Relaxed structures: VAu3

Films of VAu3 were cut with (0001) or (10-10) faces. Each has the bulk's composition, and bare surfaces. The in-plane lattice was held at the bulk's, and all atoms relaxed.

VAu3 (P63/mmc), spin-polarized, not the ground state, relaxed in PBEsol (Quantum ESPRESSO):
{"group": "P6_3/mmc", "cell": {"a": 5.729, "c": 4.609}, "sites": [["Au", "6h", 0.1694, 0.3387, 0.75], ["V", "2c", "1/3", "2/3", 0.25]]}

The (0001) surface of VAu3 (P63/mmc), 9.2 Å film, spin-polarized, not the ground state, relaxed in PBEsol (Quantum ESPRESSO):
16
Lattice="5.7287 0 0 -2.8644 4.9612 0 0 0 19.9132" pbc="T T F"
Au 1.441 0.832 6.443
Au 4.288 0.832 6.443
Au 2.864 3.297 6.443
V 0 3.307 6.61
V 2.864 1.654 8.724
Au 0 1.685 8.823
Au -1.405 4.119 8.823
Au 1.405 4.119 8.823
Au 1.459 0.842 11.09
Au 4.27 0.842 11.09
Au 2.864 3.277 11.09
V 0 3.307 11.189
V 2.864 1.654 13.303
Au 0 1.664 13.471
Au -1.423 4.129 13.471
Au 1.423 4.129 13.471

The (10-10) surface of VAu3 (P63/mmc), 9.9 Å film, spin-polarized, not the ground state, relaxed in PBEsol (Quantum ESPRESSO):
16
Lattice="5.7287 0 0 0 4.6088 0 0 0 21.2448" pbc="T T F"
Au 1.458 1.152 6.597
Au 4.271 1.152 6.597
Au 0 3.457 7.228
V 2.864 3.457 7.323
V 0 1.152 8.939
Au 2.864 1.152 9.046
Au 1.389 3.457 9.755
Au 4.34 3.457 9.755
Au 1.389 1.152 11.489
Au 4.34 1.152 11.489
Au 2.864 3.457 12.199
V 0 3.457 12.306
V 2.864 1.152 13.921
Au 0 1.152 14.017
Au 1.458 3.457 14.647
Au 4.271 3.457 14.647
